Monoclinic VNb from first principles

VNb was modelled from TaNb (P21/m; itself made from Nb by substitution) by replacing Ta by V.

We optimised the atoms and lattice with plane-wave PBEsol in Quantum ESPRESSO, keeping the symmetry. For comparison we relaxed it with the machine-learned potential PET-OMat-S and PBE (VASP).

Computing times, on virtual CPUs of a shared server
Method | k-points | One run
PBEsol (Quantum ESPRESSO) | 12×8×7 | 1.7 min on 8 CPUs
PBE (VASP) | 12×8×7 | not given
r2SCAN (VASP) | 12×8×7 | not given
PET-OMat-S | n/a | under 1 s on 1 CPU
One run is the wall time to compute the 4-atom cell from scratch, at fixed geometry with those k-points, plus any analysis of its bands, orbitals and charges, which differs between methods.

The density of states is a broadened average over interpolated bands, and can be 20% or more from the value at the Fermi level itself. The Fermi velocity is from interpolated bands, which at times puts it 10 to 20% too low.

The crystal is monoclinic, P21/m (No. 11), with a = 2.748 Å, b = 4.390 Å, c = 5.164 Å, β = 100.4°. Its sites are Nb 2e (0.381, 1/4, 0.136); V 2e (0.127, 3/4, 0.382).

Property | Method and value
Formation energy (eV/atom) | PBEsol gives 0.070, PET-OMat-S gives 0.081, PBE gives 0.065
Volume per atom (Å³) | PBEsol gives 15.31, PET-OMat-S gives 16.03, PBE gives 15.86
Density of states at E_F (states/eV per atom) | PBEsol gives 1.55, PBE gives 1.64
Highest phonon at Γ (cm⁻¹) | PET-OMat-S gives 227
Mean Fermi velocity (10⁵ m/s) | PBEsol gives 3.2, PBE gives 3.1

It has no band gap in PBEsol, and the states at the Fermi level are mainly V d and Nb d.

A sample of this composition has been made, with a cell that fits Im-3m (Feng et al., 2022).

At 0 K, PBEsol in the program VASP finds no imaginary vibration at the zone centre, though PET-OMat-S finds almost no stiffness against one strain. In PBEsol it is unstable against its elements.